Relaxed structures: TaW3S7Te

In TaW3S7Te, one S atom in 14 (site 3 of 7) was replaced by Cl, Br or I. All runs used one cell of 24 atoms, in which the atoms and the lattice relaxed.

TaW3S7Te (P1), relaxed in rVV10:
24
Lattice="1.1784 -3.3013 -5.5792 1.1805 3.3031 -5.5798 13.007 -1.647 -0.1372" pbc="T T T"
W 12.019 -1.645 -10.094
S 3.483 0.003 -9.005
Te 9.692 -1.648 -8.612
S 6.52 0.002 -8.357
S 13.091 -1.647 -7.895
W 11.419 -3.299 -7.235
W 11.42 0.004 -7.235
Ta 4.597 0.002 -6.779
S 2.855 -1.649 -6.178
S 2.856 1.654 -6.178
S 9.51 -3.297 -5.733
S 9.511 0.005 -5.733
S 5.959 -1.649 -5.528
S 5.96 1.653 -5.528
S 12.565 -3.297 -5.074
S 12.566 0.005 -5.075
W 10.839 -1.646 -4.514
W 4.019 -1.649 -4.026
W 4.02 1.653 -4.026
S 2.304 0.002 -3.425
Te 8.513 -1.649 -3.033
S 5.341 0.001 -2.777
S 11.912 -1.648 -2.315
Ta 3.418 0.001 -1.199

TaW3S7Te (P1), relaxed in HSE06+D3(BJ):
24
Lattice="1.1374 -3.2032 -5.4172 1.1382 3.2029 -5.4168 12.3728 -1.5999 -0.1703" pbc="T T T"
W 11.446 -1.6 -9.829
S 3.302 0 -8.753
Te 9.183 -1.6 -8.39
S 6.288 0 -8.117
S 12.52 -1.6 -7.693
W 10.872 -3.202 -7.059
W 10.872 0.001 -7.058
Ta 4.404 0 -6.581
S 2.686 -1.601 -6.007
S 2.686 1.602 -6.007
S 8.99 -3.202 -5.603
S 8.99 0.001 -5.603
S 5.759 -1.602 -5.37
S 5.759 1.601 -5.37
S 12.001 -3.202 -4.956
S 12.002 0.001 -4.956
W 10.309 -1.6 -4.412
W 3.851 -1.602 -3.92
W 3.851 1.602 -3.919
S 2.164 0 -3.336
Te 8.045 -1.6 -2.973
S 5.151 0 -2.7
S 11.382 -1.6 -2.276
Ta 3.266 0 -1.164

Cl substituting for S (site 3 of 7) in TaW3S7Te (P1), 1 in 14, relaxed in r2SCAN+D3(BJ):
24
Lattice="1.1486 -3.2501 -5.4909 1.1487 3.2502 -5.4909 12.9321 -1.6249 -0.0793" pbc="T T T"
W 11.894 -1.625 -9.888
S 3.446 0 -8.847
Te 9.613 -1.626 -8.425
S 6.464 0 -8.227
S 12.964 -1.625 -7.727
W 11.313 -3.249 -7.077
W 11.311 -0.001 -7.078
Ta 4.569 0 -6.672
S 2.841 -1.621 -6.068
S 2.842 1.621 -6.068
S 9.433 -3.25 -5.595
S 9.433 0 -5.595
S 5.908 -1.638 -5.415
S 5.908 1.638 -5.415
S 12.448 -3.252 -4.953
S 12.448 0.002 -4.954
W 10.746 -1.625 -4.398
W 3.995 -1.649 -3.954
W 3.995 1.65 -3.954
Cl 2.227 0 -3.37
Te 8.466 -1.624 -2.934
S 5.261 0 -2.731
S 11.813 -1.625 -2.235
Ta 3.413 0 -1.154

Cl substituting for S (site 3 of 7) in TaW3S7Te (P1), 1 in 14, relaxed in rVV10:
24
Lattice="1.1657 -3.2989 -5.5687 1.1663 3.2989 -5.5686 13.0399 -1.6483 -0.0986" pbc="T T T"
W 12.013 -1.649 -10.042
S 3.471 0.001 -8.976
Te 9.689 -1.651 -8.56
S 6.537 0.001 -8.344
S 13.1 -1.649 -7.85
W 11.424 -3.298 -7.191
W 11.423 -0.001 -7.192
Ta 4.613 0.001 -6.77
S 2.859 -1.645 -6.16
S 2.859 1.646 -6.16
S 9.515 -3.298 -5.689
S 9.515 0.001 -5.689
S 5.974 -1.662 -5.496
S 5.974 1.663 -5.496
S 12.576 -3.3 -5.036
S 12.576 0.002 -5.037
W 10.848 -1.649 -4.474
W 4.03 -1.677 -4.016
W 4.031 1.678 -4.016
Cl 2.23 0.001 -3.422
Te 8.524 -1.648 -2.991
S 5.313 0.001 -2.773
S 11.931 -1.65 -2.28
Ta 3.438 0.001 -1.171

Cl substituting for S (site 3 of 7) in TaW3S7Te (P1), 1 in 14, relaxed in HSE06+D3(BJ):
24
Lattice="1.1297 -3.1989 -5.4041 1.1301 3.199 -5.4041 12.4341 -1.5988 -0.1381" pbc="T T T"
W 11.468 -1.599 -9.778
S 3.304 0.001 -8.726
Te 9.205 -1.601 -8.343
S 6.322 0.001 -8.1
S 12.555 -1.599 -7.648
W 10.901 -3.198 -7.017
W 10.899 -0.001 -7.018
Ta 4.433 0.001 -6.579
S 2.706 -1.595 -5.989
S 2.706 1.597 -5.989
S 9.017 -3.198 -5.564
S 9.017 0 -5.563
S 5.782 -1.61 -5.337
S 5.782 1.611 -5.337
S 12.035 -3.201 -4.919
S 12.034 0.003 -4.92
W 10.339 -1.599 -4.375
W 3.873 -1.619 -3.901
W 3.873 1.62 -3.901
Cl 2.124 0.001 -3.333
Te 8.077 -1.598 -2.939
S 5.152 0.001 -2.69
S 11.422 -1.6 -2.242
Ta 3.301 0.001 -1.149

Br substituting for S (site 3 of 7) in TaW3S7Te (P1), 1 in 14, relaxed in r2SCAN+D3(BJ):
24
Lattice="1.1448 -3.2585 -5.5065 1.145 3.2584 -5.5064 12.9952 -1.629 -0.0577" pbc="T T T"
W 11.917 -1.63 -9.905
S 3.488 0 -8.855
Te 9.64 -1.631 -8.434
S 6.504 0 -8.234
S 12.989 -1.629 -7.741
W 11.338 -3.257 -7.087
W 11.336 -0.002 -7.088
Ta 4.611 0.001 -6.675
S 2.887 -1.626 -6.07
S 2.887 1.627 -6.07
S 9.462 -3.258 -5.597
S 9.462 -0.001 -5.597
S 5.953 -1.638 -5.419
S 5.953 1.639 -5.419
S 12.473 -3.263 -4.961
S 12.472 0.004 -4.962
W 10.775 -1.63 -4.401
W 4.038 -1.664 -3.957
W 4.038 1.665 -3.956
Br 2.117 0.001 -3.393
Te 8.498 -1.628 -2.928
S 5.284 0 -2.733
S 11.838 -1.63 -2.232
Ta 3.46 0.001 -1.131

Br substituting for S (site 3 of 7) in TaW3S7Te (P1), 1 in 14, relaxed in rVV10:
24
Lattice="1.1604 -3.3067 -5.5851 1.1606 3.307 -5.5852 13.1057 -1.6531 -0.0723" pbc="T T T"
W 12.035 -1.653 -10.059
S 3.511 0.001 -8.981
Te 9.714 -1.655 -8.569
S 6.576 0.001 -8.35
S 13.125 -1.653 -7.865
W 11.449 -3.305 -7.2
W 11.447 -0.002 -7.202
Ta 4.654 0.001 -6.771
S 2.903 -1.65 -6.159
S 2.904 1.652 -6.159
S 9.544 -3.306 -5.69
S 9.544 0 -5.69
S 6.019 -1.661 -5.499
S 6.019 1.663 -5.499
S 12.601 -3.312 -5.044
S 12.6 0.005 -5.045
W 10.877 -1.653 -4.477
W 4.074 -1.692 -4.017
W 4.074 1.693 -4.017
Br 2.115 0.001 -3.442
Te 8.557 -1.652 -2.984
S 5.336 0 -2.773
S 11.957 -1.654 -2.277
Ta 3.487 0 -1.144

Br substituting for S (site 3 of 7) in TaW3S7Te (P1), 1 in 14, relaxed in HSE06+D3(BJ):
24
Lattice="1.1263 -3.2062 -5.4183 1.1278 3.206 -5.4178 12.4886 -1.6003 -0.12" pbc="T T T"
W 11.489 -1.601 -9.794
S 3.339 0.001 -8.733
Te 9.229 -1.603 -8.352
S 6.356 0.001 -8.106
S 12.58 -1.601 -7.662
W 10.924 -3.202 -7.027
W 10.923 -0.001 -7.028
Ta 4.469 0.001 -6.581
S 2.743 -1.601 -5.99
S 2.744 1.603 -5.99
S 9.043 -3.203 -5.567
S 9.044 0.001 -5.567
S 5.821 -1.609 -5.341
S 5.822 1.61 -5.341
S 12.058 -3.212 -4.928
S 12.058 0.008 -4.929
W 10.366 -1.601 -4.379
W 3.91 -1.632 -3.904
W 3.911 1.634 -3.903
Br 2.016 0.001 -3.355
Te 8.107 -1.599 -2.935
S 5.174 0.001 -2.692
S 11.444 -1.602 -2.24
Ta 3.342 0.001 -1.128

I substituting for S (site 3 of 7) in TaW3S7Te (P1), 1 in 14, relaxed in r2SCAN+D3(BJ):
24
Lattice="1.1397 -3.2696 -5.5292 1.1396 3.2698 -5.5293 13.1534 -1.6353 -0.0126" pbc="T T T"
W 11.981 -1.635 -9.929
S 3.582 0.001 -8.855
Te 9.709 -1.637 -8.445
S 6.592 0.001 -8.235
S 13.057 -1.635 -7.76
W 11.405 -3.267 -7.098
W 11.403 -0.005 -7.099
Ta 4.705 0.001 -6.669
S 2.986 -1.634 -6.061
S 2.986 1.635 -6.061
S 9.535 -3.269 -5.598
S 9.535 -0.002 -5.598
S 6.048 -1.637 -5.416
S 6.048 1.638 -5.416
S 12.541 -3.28 -4.971
S 12.54 0.009 -4.972
W 10.848 -1.636 -4.403
W 4.133 -1.678 -3.946
W 4.133 1.679 -3.946
I 2.02 0.001 -3.414
Te 8.577 -1.635 -2.918
S 5.363 0.001 -2.723
S 11.904 -1.636 -2.226
Ta 3.563 0 -1.095

I substituting for S (site 3 of 7) in TaW3S7Te (P1), 1 in 14, relaxed in rVV10:
24
Lattice="1.1542 -3.3179 -5.6072 1.154 3.3179 -5.6072 13.2622 -1.6594 -0.0247" pbc="T T T"
W 12.096 -1.659 -10.079
S 3.601 0 -8.98
Te 9.781 -1.662 -8.576
S 6.662 0 -8.349
S 13.191 -1.659 -7.881
W 11.513 -3.314 -7.209
W 11.511 -0.005 -7.21
Ta 4.745 0 -6.765
S 3.001 -1.659 -6.149
S 3.001 1.659 -6.149
S 9.615 -3.317 -5.688
S 9.615 -0.002 -5.687
S 6.112 -1.661 -5.495
S 6.112 1.661 -5.495
S 12.668 -3.329 -5.051
S 12.667 0.01 -5.052
W 10.949 -1.66 -4.476
W 4.167 -1.707 -4.004
W 4.167 1.707 -4.004
I 2.016 0 -3.463
Te 8.635 -1.658 -2.97
S 5.414 0 -2.763
S 12.021 -1.66 -2.267
Ta 3.589 0 -1.108

I substituting for S (site 3 of 7) in TaW3S7Te (P1), 1 in 14, relaxed in HSE06+D3(BJ):
24
Lattice="1.1266 -3.2164 -5.4375 1.1249 3.2169 -5.4381 12.6167 -1.6119 -0.0898" pbc="T T T"
W 11.546 -1.61 -9.818
S 3.419 0 -8.739
Te 9.289 -1.613 -8.366
S 6.432 0.001 -8.107
S 12.642 -1.61 -7.682
W 10.984 -3.214 -7.043
W 10.981 -0.008 -7.043
Ta 4.547 0 -6.579
S 2.826 -1.612 -5.987
S 2.825 1.61 -5.988
S 9.108 -3.218 -5.572
S 9.107 -0.005 -5.571
S 5.903 -1.607 -5.343
S 5.902 1.607 -5.343
S 12.117 -3.233 -4.943
S 12.115 0.012 -4.943
W 10.431 -1.612 -4.385
W 3.993 -1.648 -3.899
W 3.992 1.648 -3.899
I 1.916 -0.001 -3.38
Te 8.174 -1.611 -2.932
S 5.24 0 -2.687
S 11.499 -1.611 -2.235
Ta 3.428 -0.001 -1.099
